Relaxed structures: MnFeGa

One point defect at a time was put into MnFeGa: Fe-on-Mn antisite; Ga vacancy; Mn-on-Ga antisite. The perfect cell has 27 atoms. Its lattice was held, and the atoms relaxed.

A neutral Fe-on-Mn antisite in MnFeGa (I4mm), 27-atom cell, spin-polarized, relaxed in PBEsol (doubtful):
{"group": "I4mm", "cell": {"a": 7.789, "c": 10.041}, "sites": [["Fe", "2a", 0, 0, 0.0014], ["Fe", "2a", 0, 0, 0.6456], ["Fe", "8c", 0.1664, 0.1664, 0.1489], ["Fe", "8d", 0, 0.3322, 0.6455], ["Ga", "2a", 0, 0, 0.3229], ["Ga", "8c", 0.1665, 0.1665, 0.8218], ["Ga", "8d", 0, 0.3343, 0.3223], ["Mn", "8c", 0.1669, 0.1669, 0.5022], ["Mn", "8d", 0, 0.3327, 0.0052]]}

A neutral Ga vacancy in MnFeGa (I4mm), 27-atom cell, spin-polarized, relaxed in PBEsol (doubtful):
{"group": "I4mm", "cell": {"a": 7.789, "c": 10.041}, "sites": [["Fe", "2a", 0, 0, 0.6445], ["Fe", "8c", 0.1667, 0.1667, 0.146], ["Fe", "8d", 0, 0.3354, 0.6492], ["Ga", "8c", 0.167, 0.167, 0.8224], ["Ga", "8d", 0, 0.3184, 0.3226], ["Mn", "2a", 0, 0, 0.0052], ["Mn", "8c", 0.1671, 0.1671, 0.5042], ["Mn", "8d", 0, 0.3351, 0.001]]}

A neutral Mn-on-Ga antisite in MnFeGa (I4mm), 27-atom cell, spin-polarized, relaxed in PBEsol (doubtful):
{"group": "I4mm", "cell": {"a": 7.789, "c": 10.041}, "sites": [["Fe", "2a", 0, 0, 0.6428], ["Fe", "8c", 0.1647, 0.1647, 0.151], ["Fe", "8d", 0, 0.3336, 0.6454], ["Ga", "8c", 0.1659, 0.1659, 0.8204], ["Ga", "8d", 0, 0.3297, 0.3225], ["Mn", "2a", 0, 0, 0.0043], ["Mn", "2a", 0, 0, 0.3256], ["Mn", "8c", 0.1675, 0.1675, 0.502], ["Mn", "8d", 0, 0.3326, 0.0038]]}
